Relaxed structures: Ba2ZrPbO6

Biaxial strain was applied to Ba2ZrPbO6 in the (001) plane. Positive strain is tensile. The atoms and the rest of the lattice relaxed, so that the only stress is the imposed one.

Ba2ZrPbO6 (I4/m), -0.8% biaxial strain in the (001) plane, relaxed in PBEsol (VASP):
{"group": "I4/m", "cell": {"a": 5.896, "c": 8.549}, "sites": [["Ba", "4d", 0, 0.5, 0.25], ["O", "4e", 0, 0, 0.2442], ["O", "8h", 0.2046, 0.2856, 0], ["Pb", "2b", 0, 0, 0.5], ["Zr", "2a", 0, 0, 0]]}

Ba2ZrPbO6 (I4/m), -0.8% biaxial strain in the (001) plane, relaxed in r2SCAN (VASP):
{"group": "I4/m", "cell": {"a": 5.94, "c": 8.581}, "sites": [["Ba", "4d", 0, 0.5, 0.25], ["O", "4e", 0, 0, 0.2445], ["O", "8h", 0.2105, 0.2796, 0], ["Pb", "2b", 0, 0, 0.5], ["Zr", "2a", 0, 0, 0]]}

Ba2ZrPbO6 (I4/m), +0.8% biaxial strain in the (001) plane, relaxed in PBEsol (VASP):
{"group": "I4/m", "cell": {"a": 5.991, "c": 8.454}, "sites": [["Ba", "4d", 0, 0.5, 0.25], ["O", "4e", 0, 0, 0.245], ["O", "8h", 0.2103, 0.2787, 0], ["Pb", "2b", 0, 0, 0.5], ["Zr", "2a", 0, 0, 0]]}

Ba2ZrPbO6 (I4/m), +0.8% biaxial strain in the (001) plane, relaxed in r2SCAN (VASP):
{"group": "I4/m", "cell": {"a": 6.036, "c": 8.49}, "sites": [["Ba", "4d", 0, 0.5, 0.25], ["O", "4e", 0, 0, 0.245], ["O", "8h", 0.2183, 0.2711, 0], ["Pb", "2b", 0, 0, 0.5], ["Zr", "2a", 0, 0, 0]]}

Ba2ZrPbO6 (I4/m), +1.6% biaxial strain in the (001) plane, relaxed in PBEsol (VASP):
{"group": "I4/m", "cell": {"a": 6.038, "c": 8.41}, "sites": [["Ba", "4d", 0, 0.5, 0.25], ["O", "4e", 0, 0, 0.2454], ["O", "8h", 0.2125, 0.2759, 0], ["Pb", "2b", 0, 0, 0.5], ["Zr", "2a", 0, 0, 0]]}

Ba2ZrPbO6 (I4/m), +1.6% biaxial strain in the (001) plane, relaxed in LDA (Quantum ESPRESSO):
{"group": "I4/m", "cell": {"a": 5.994, "c": 8.334}, "sites": [["Ba", "4d", 0, 0.5, 0.25], ["O", "4e", 0, 0, 0.2459], ["O", "8h", 0.2181, 0.2712, 0], ["Pb", "2b", 0, 0, 0.5], ["Zr", "2a", 0, 0, 0]]}

Ba2ZrPbO6 (I4/m), +1.6% biaxial strain in the (001) plane, relaxed in r2SCAN (VASP):
{"group": "I4/m", "cell": {"a": 6.084, "c": 8.451}, "sites": [["Ba", "4d", 0, 0.5, 0.25], ["O", "4e", 0, 0, 0.2451], ["O", "8h", 0.2219, 0.2672, 0], ["Pb", "2b", 0, 0, 0.5], ["Zr", "2a", 0, 0, 0]]}

Ba2ZrPbO6 (I4/m), +1.6% biaxial strain in the (001) plane, other dimensions held, relaxed in PBEsol (VASP):
{"group": "I4/m", "cell": {"a": 6.038, "c": 8.5}, "sites": [["Ba", "4d", 0, 0.5, 0.25], ["O", "4e", 0, 0, 0.2449], ["O", "8h", 0.2118, 0.2767, 0], ["Pb", "2b", 0, 0, 0.5], ["Zr", "2a", 0, 0, 0]]}

Ba2ZrPbO6 (I4/m), +1.6% biaxial strain in the (001) plane, other dimensions held, relaxed in r2SCAN (VASP):
{"group": "I4/m", "cell": {"a": 6.084, "c": 8.534}, "sites": [["Ba", "4d", 0, 0.5, 0.25], ["O", "4e", 0, 0, 0.2449], ["O", "8h", 0.2212, 0.2679, 0], ["Pb", "2b", 0, 0, 0.5], ["Zr", "2a", 0, 0, 0]]}
